Relaxed structures: In2GaAsSb2

In In2GaAsSb2, every Sb atom was replaced by P or Bi. Each began in the structure of In2GaAsSb2, and the atoms and the lattice relaxed within its symmetry.

In2GaAsSb2 (I-4m2), relaxed in optB86b-vdW (VASP):
{"group": "I-4m2", "cell": {"a": 4.448, "c": 18.93}, "sites": [["As", "2c", 0, 0.5, 0.25], ["Ga", "2a", 0, 0, 0], ["In", "4e", 0, 0, 0.3294], ["Sb", "4f", 0, 0.5, 0.5794]]}

In2GaAsSb2 (I-4m2), relaxed in r2SCAN-L (VASP):
{"group": "I-4m2", "cell": {"a": 4.439, "c": 18.896}, "sites": [["As", "2c", 0, 0.5, 0.25], ["Ga", "2a", 0, 0, 0], ["In", "4e", 0, 0, 0.3295], ["Sb", "4f", 0, 0.5, 0.5792]]}

In2GaAsSb2 (I-4m2), relaxed in r2SCAN+SOC (our DFT code):
{"group": "I-4m2", "cell": {"a": 4.427, "c": 18.856}, "sites": [["As", "2c", 0, 0.5, 0.25], ["Ga", "2a", 0, 0, 0], ["In", "4e", 0, 0, 0.3292], ["Sb", "4f", 0, 0.5, 0.5794]]}

In2GaAsSb2 (I-4m2), relaxed in PBE0 (VASP):
{"group": "I-4m2", "cell": {"a": 4.411, "c": 18.828}, "sites": [["As", "2c", 0, 0.5, 0.25], ["Ga", "2a", 0, 0, 0], ["In", "4e", 0, 0, 0.3294], ["Sb", "4f", 0, 0.5, 0.5796]]}

In2GaAsP2 (I-4m2), relaxed in optB86b-vdW (VASP):
{"group": "I-4m2", "cell": {"a": 4.119, "c": 17.646}, "sites": [["As", "2c", 0, 0.5, 0.25], ["Ga", "2a", 0, 0, 0], ["In", "4e", 0, 0, 0.3414], ["P", "4f", 0, 0.5, 0.5726]]}

In2GaAsP2 (I-4m2), relaxed in r2SCAN-L (VASP):
{"group": "I-4m2", "cell": {"a": 4.108, "c": 17.645}, "sites": [["As", "2c", 0, 0.5, 0.25], ["Ga", "2a", 0, 0, 0], ["In", "4e", 0, 0, 0.3414], ["P", "4f", 0, 0.5, 0.5725]]}

In2GaAsP2 (I-4m2), relaxed in r2SCAN+SOC (our DFT code):
{"group": "I-4m2", "cell": {"a": 4.102, "c": 17.576}, "sites": [["As", "2c", 0, 0.5, 0.25], ["Ga", "2a", 0, 0, 0], ["In", "4e", 0, 0, 0.3411], ["P", "4f", 0, 0.5, 0.5727]]}

In2GaAsBi2 (I-4m2), relaxed in PBEsol (our DFT code):
{"group": "I-4m2", "cell": {"a": 4.501, "c": 19.229}, "sites": [["As", "2c", 0, 0.5, 0.25], ["Bi", "4f", 0, 0.5, 0.5812], ["Ga", "2a", 0, 0, 0], ["In", "4e", 0, 0, 0.3259]]}

In2GaAsBi2 (I-4m2), relaxed in optB86b-vdW (VASP):
{"group": "I-4m2", "cell": {"a": 4.543, "c": 19.427}, "sites": [["As", "2c", 0, 0.5, 0.25], ["Bi", "4f", 0, 0.5, 0.5812], ["Ga", "2a", 0, 0, 0], ["In", "4e", 0, 0, 0.326]]}

In2GaAsBi2 (I-4m2), relaxed in r2SCAN+SOC (our DFT code):
{"group": "I-4m2", "cell": {"a": 4.524, "c": 19.394}, "sites": [["As", "2c", 0, 0.5, 0.25], ["Bi", "4f", 0, 0.5, 0.5811], ["Ga", "2a", 0, 0, 0], ["In", "4e", 0, 0, 0.3257]]}

In2GaAsBi2 (I-4m2), relaxed in HSE06 (our DFT code):
{"group": "I-4m2", "cell": {"a": 4.52, "c": 19.268}, "sites": [["As", "2c", 0, 0.5, 0.25], ["Bi", "4f", 0, 0.5, 0.5812], ["Ga", "2a", 0, 0, 0], ["In", "4e", 0, 0, 0.3262]]}

In2GaAsBi2 (I-4m2), relaxed in LDA (CP2K):
{"group": "I-4m2", "cell": {"a": 4.457, "c": 19.009}, "sites": [["As", "2c", 0, 0.5, 0.25], ["Bi", "4f", 0, 0.5, 0.581], ["Ga", "2a", 0, 0, 0], ["In", "4e", 0, 0, 0.3264]]}

In2GaAsBi2 (I-4m2), held on the lattice of In2GaAsSb2, relaxed in r2SCAN (our DFT code):
{"group": "I-4m2", "cell": {"a": 4.431, "c": 18.832}, "sites": [["As", "2c", 0, 0.5, 0.25], ["Bi", "4f", 0, 0.5, 0.5809], ["Ga", "2a", 0, 0, 0], ["In", "4e", 0, 0, 0.326]]}

In2GaAsBi2 (I-4m2), held on the lattice of In2GaAsSb2, relaxed in PBEsol (our DFT code):
{"group": "I-4m2", "cell": {"a": 4.415, "c": 18.719}, "sites": [["As", "2c", 0, 0.5, 0.25], ["Bi", "4f", 0, 0.5, 0.581], ["Ga", "2a", 0, 0, 0], ["In", "4e", 0, 0, 0.3258]]}

In2GaAsBi2 (I-4m2), held on the lattice of In2GaAsSb2, relaxed in optB86b-vdW (VASP):
{"group": "I-4m2", "cell": {"a": 4.454, "c": 18.885}, "sites": [["As", "2c", 0, 0.5, 0.25], ["Bi", "4f", 0, 0.5, 0.581], ["Ga", "2a", 0, 0, 0], ["In", "4e", 0, 0, 0.3259]]}

In2GaAsBi2 (I-4m2), held on the lattice of In2GaAsSb2, relaxed in r2SCAN-L (VASP):
{"group": "I-4m2", "cell": {"a": 4.443, "c": 18.868}, "sites": [["As", "2c", 0, 0.5, 0.25], ["Bi", "4f", 0, 0.5, 0.5809], ["Ga", "2a", 0, 0, 0], ["In", "4e", 0, 0, 0.326]]}

In2GaAsBi2 (I-4m2), held on the lattice of In2GaAsSb2, relaxed in r2SCAN+SOC (our DFT code):
{"group": "I-4m2", "cell": {"a": 4.431, "c": 18.823}, "sites": [["As", "2c", 0, 0.5, 0.25], ["Bi", "4f", 0, 0.5, 0.5809], ["Ga", "2a", 0, 0, 0], ["In", "4e", 0, 0, 0.3257]]}

In2GaAsBi2 (I-4m2), held on the lattice of In2GaAsSb2, relaxed in HSE06 (our DFT code):
{"group": "I-4m2", "cell": {"a": 4.43, "c": 18.818}, "sites": [["As", "2c", 0, 0.5, 0.25], ["Bi", "4f", 0, 0.5, 0.581], ["Ga", "2a", 0, 0, 0], ["In", "4e", 0, 0, 0.3261]]}

In2GaAsBi2 (I-4m2), held on the lattice of In2GaAsSb2, relaxed in LDA (CP2K):
{"group": "I-4m2", "cell": {"a": 4.38, "c": 18.57}, "sites": [["As", "2c", 0, 0.5, 0.25], ["Bi", "4f", 0, 0.5, 0.5808], ["Ga", "2a", 0, 0, 0], ["In", "4e", 0, 0, 0.3264]]}
